Relaxed structures: Cd3SSeTe

One point defect at a time was put into Cd3SSeTe: Te-on-S antisite; S-on-Se antisite; Cd vacancy (next to 2 S and 2 Se). The perfect cell has 30 atoms. Its lattice was held, and the atoms relaxed.

A neutral Te-on-S antisite in Cd3SSeTe (Imm2), 30-atom cell, relaxed in PBE (VASP):
30
Lattice="-8.8617 4.4319 0 -4.4308 -8.8639 0 6.6462 2.216 9.3243" pbc="T T T"
Te -4.404 -6.705 1.575
Te -8.889 -2.159 1.575
Te -4.389 -2.21 1.576
Te -8.862 2.216 1.598
Te -4.473 2.21 1.576
Cd -6.638 -1.994 3.238
Cd -2.223 1.994 3.238
Cd -2.215 -6.648 3.356
Cd -2.206 -2.279 3.356
Cd -6.655 2.279 3.356
S -2.137 -4.461 4.75
Te -6.646 -4.432 4.708
S -2.239 -0.091 4.748
S 2.137 0.029 4.75
S -6.623 0.091 4.748
Cd 0.051 -4.429 6.13
Cd -4.431 0 6.133
Cd -0.051 -0.003 6.13
Cd -4.257 -4.44 6.216
Cd -4.604 4.44 6.216
Se 0 -2.216 7.648
Se -4.372 -2.199 7.669
Se -4.489 2.199 7.669
Se 0.001 2.184 7.671
Se 4.429 2.248 7.671
Cd -6.611 -2.252 9.138
Cd -2.25 2.252 9.138
Cd -2.173 -2.187 9.212
Cd 2.173 -2.245 9.212
Cd 2.215 2.216 9.173

A neutral S-on-Se antisite in Cd3SSeTe (Imm2), 30-atom cell, relaxed in PBE (VASP):
30
Lattice="-8.8617 4.4319 0 -4.4308 -8.8639 0 6.6462 2.216 9.3243" pbc="T T T"
Te -4.413 -6.635 1.591
Te -8.862 -2.195 1.592
Te -4.43 -2.237 1.592
Te -8.88 2.203 1.591
Te -4.431 2.216 1.6
Cd -6.657 2.204 3.347
Cd -2.205 2.228 3.347
Cd -2.205 -6.663 3.367
Cd -6.646 -2.216 3.361
Cd -2.226 -2.201 3.367
S -2.215 -4.432 4.745
S -6.659 -4.434 4.757
S -6.633 0.002 4.757
S -2.223 0.019 4.754
S 2.223 -0.019 4.754
Cd -4.431 -4.417 6.121
Cd 0 -4.447 6.121
Cd 0 0 6.121
Cd -4.428 0.064 6.159
Cd -4.434 4.368 6.159
Se -4.42 -2.189 7.643
Se 0.034 -2.223 7.643
S -4.431 2.216 7.626
Se -0.034 2.223 7.643
Se 4.42 2.189 7.643
Cd 2.303 -2.219 9.122
Cd -2.303 2.219 9.122
Cd -6.646 -2.216 9.176
Cd -2.193 -2.209 9.176
Cd 2.193 2.209 9.176

A neutral Cd vacancy (next to 2 S and 2 Se) in Cd3SSeTe (Imm2), 30-atom cell, spin-polarized, relaxed in PBE (VASP):
29
Lattice="-8.8617 4.4319 0 -4.4308 -8.8639 0 6.6462 2.216 9.3243" pbc="T T T"
Te -4.431 -6.648 1.568
Te -8.857 -2.188 1.63
Te -4.444 -2.215 1.582
Te -8.848 2.215 1.582
Te -4.436 2.188 1.63
Cd -2.231 -6.727 3.437
Cd -2.215 -2.216 3.371
Cd -2.2 2.295 3.437
Cd -6.63 -2.274 3.464
Cd -6.663 2.274 3.464
S -2.169 -4.44 4.731
S -2.262 0.008 4.731
S -6.569 -4.43 4.788
S -6.646 0 4.755
S 2.138 -0.002 4.788
Cd -4.395 -4.445 6.082
Cd -0.036 0.013 6.082
Cd 0.017 -4.493 6.201
Cd -4.448 0.061 6.201
Se 4.43 2.065 7.516
Se -4.43 2.367 7.516
Se -4.424 -2.218 7.663
Se -0.007 -2.214 7.663
Se 0 2.216 7.676
Cd -6.745 -2.219 9.074
Cd 2.314 -2.213 9.074
Cd -2.315 2.21 9.079
Cd 2.315 2.222 9.079
Cd -2.215 -2.216 9.194
